Computed properties of PbH3BrClF (Pnma)

This crystal was built from CH3BrClF (Pnma) by replacing C by Sn, then replacing Sn by Pb.

How was it computed?
Our DFT code relaxed the cell in r2SCAN+D3(BJ), with our DFT code's soft PAW datasets, plane waves to 500 eV, Gaussian smearing of 0.02 eV. That geometry also served for the hybrid HSE06+D3(BJ) (our DFT code). A copy was also relaxed with rVV10 (our DFT code).

Computing times, on virtual CPUs of a shared AMD EPYC server
Method | k-points | One run
r2SCAN+D3(BJ) (our DFT code) | 2×3×3 | 78 s on 1 CPU
r2SCAN+D3(BJ) (VASP) | 2×3×3 | not given
rVV10 (our DFT code) | 2×3×3 | 43 s on 1 CPU
TASK (VASP) | 2×3×3 | not given
r2SCAN+rVV10 (our DFT code) | 2×3×3 | 19 s on 2 CPUs
HISS (our DFT code) | 2×3×3 | 1.9 min on 2 CPUs
HSE06+D3(BJ) (our DFT code) | 2×3×3 | 1.8 min on 2 CPUs
HSE06+BSE (VASP) | 3×4×3 | not given
One run is the wall time to compute the 28-atom cell from scratch, at fixed geometry with those k-points, plus any analysis of its bands, orbitals and charges, which differs between methods. Semilocal runs correct the energies, forces and stresses of HISS (our DFT code) and HSE06+D3(BJ) (our DFT code) for a coarse k-mesh, and a single run's time leaves them out. The time of a method with +BSE in its name includes its semilocal bands and screening, but not the run whose gap it borrows.

Spin-orbit coupling is left out of the properties listed below, though the crystal holds Pb. The formation energy's elemental references include the Br2 molecule. The HSE06+D3(BJ) k-mesh is coarse, which can put its gap about 0.05 eV off.

Where are the atoms?
Orthorhombic, Pnma (No. 62), with a = 10.620 Å, b = 6.938 Å, c = 7.984 Å
H 4c (0.2876, 1/4, 0.012), 8d (0.0756, 0.033, 0.850)
Pb 4c (0.1410, 1/4, 0.914)
F 4c (0.0430, 1/4, 0.165)
Cl 4c (0.2071, 3/4, 0.107)
Br 4c (0.1603, 1/4, 0.383)

What does the calculation predict?
Band gap (eV): r2SCAN+D3(BJ) gives 2.95, HSE06+D3(BJ) gives 3.99, rVV10 gives 2.24
Formation energy (eV/atom): r2SCAN+D3(BJ) gives −0.234, rVV10 gives −0.215
Volume per atom (Å³): r2SCAN+D3(BJ) gives 21.01, rVV10 gives 20.21
Bulk modulus (GPa): rVV10 gives 8
Harmonic-mean electron mass (m_e): r2SCAN+D3(BJ) gives 1.692, HSE06+D3(BJ) gives 1.456, rVV10 gives 1.276

In r2SCAN+D3(BJ) the gap is nearly direct; the valence edge is mainly Br p and Cl p; the conduction edge is mainly Br p and Cl p. The machine-learned potential SevenNet-l3i5+D3(BJ) has no result, as it relaxes the parent to another structure. Excitons were added by the Bethe-Salpeter equation (HSE06+BSE, in VASP), on r2SCAN bands moved rigidly to the gap of HSE06+D3(BJ). In tests, such excitons' binding energies lay 10 to 90% above those of published calculations. The ions are held still. In a polar crystal their screening weakens the real binding, at times severalfold if it is well under 1 eV. In HSE06+BSE, the lowest direct exciton's binding energy is 2.69 eV. The binding energy counts from the smallest direct gap, and that exciton is dark or weak.

What is known of its stability?
At 0 K, rVV10 finds no imaginary vibration at the zone centre.